Relaxed structures: Ge3Si

One point defect at a time was put into Ge3Si: Si vacancy (site 1 of 3); Ge vacancy (site 9 of 9). The perfect cell has 36 atoms. Its lattice was held, and the atoms relaxed.

Ge3Si (P3m1), relaxed in PBE (GPAW):
{"group": "P3m1", "cell": {"a": 4.008, "c": 19.814}, "sites": [["Ge", "1a", 0, 0, 0.1882], ["Ge", "1a", 0, 0, 0.5214], ["Ge", "1a", 0, 0, 0.6474], ["Ge", "1a", 0, 0, 0.8549], ["Ge", "1b", "1/3", "2/3", 0.0184], ["Ge", "1b", "1/3", "2/3", 0.1447], ["Ge", "1b", "1/3", "2/3", 0.3516], ["Ge", "1b", "1/3", "2/3", 0.478], ["Ge", "1b", "1/3", "2/3", 0.6912], ["Si", "1a", 0, 0, 0.3115], ["Si", "1a", 0, 0, 0.9783], ["Si", "1b", "1/3", "2/3", 0.8144]]}

A neutral Si vacancy (site 1 of 3) in Ge3Si (P3m1), 36-atom cell, relaxed in PBE (GPAW):
{"group": "P31m", "cell": {"a": 6.942, "c": 19.814}, "sites": [["Ge", "1a", 0, 0, 0.188], ["Ge", "1a", 0, 0, 0.5214], ["Ge", "1a", 0, 0, 0.648], ["Ge", "1a", 0, 0, 0.8675], ["Ge", "2b", "1/3", "2/3", 0.1821], ["Ge", "2b", "1/3", "2/3", 0.524], ["Ge", "2b", "1/3", "2/3", 0.6516], ["Ge", "2b", "1/3", "2/3", 0.8584], ["Ge", "3c", 0, 0.6642, 0.3501], ["Ge", "3c", 0, 0.6645, 0.4782], ["Ge", "3c", 0, 0.6709, 0.6955], ["Ge", "3c", 0, 0.673, 0.138], ["Ge", "3c", 0, 0.6977, 0.01], ["Si", "1a", 0, 0, 0.3115], ["Si", "2b", "1/3", "2/3", 0.3076], ["Si", "2b", "1/3", "2/3", 0.9811], ["Si", "3c", 0, 0.6702, 0.8201]]}

A neutral Ge vacancy (site 9 of 9) in Ge3Si (P3m1), 36-atom cell, relaxed in PBE (GPAW):
{"group": "P31m", "cell": {"a": 6.942, "c": 19.814}, "sites": [["Ge", "1a", 0, 0, 0.027], ["Ge", "1a", 0, 0, 0.3567], ["Ge", "1a", 0, 0, 0.4827], ["Ge", "1a", 0, 0, 0.695], ["Ge", "2b", "1/3", "2/3", 0.027], ["Ge", "2b", "1/3", "2/3", 0.1538], ["Ge", "2b", "1/3", "2/3", 0.3486], ["Ge", "2b", "1/3", "2/3", 0.4773], ["Ge", "2b", "1/3", "2/3", 0.6967], ["Ge", "3c", 0, 0.2766, 0.1844], ["Ge", "3c", 0, 0.3311, 0.8616], ["Ge", "3c", 0, 0.3351, 0.6512], ["Ge", "3c", 0, 0.3364, 0.524], ["Si", "1a", 0, 0, 0.8192], ["Si", "2b", "1/3", "2/3", 0.8211], ["Si", "3c", 0, 0.3255, 0.3095], ["Si", "3c", 0, 0.3336, 0.9866]]}
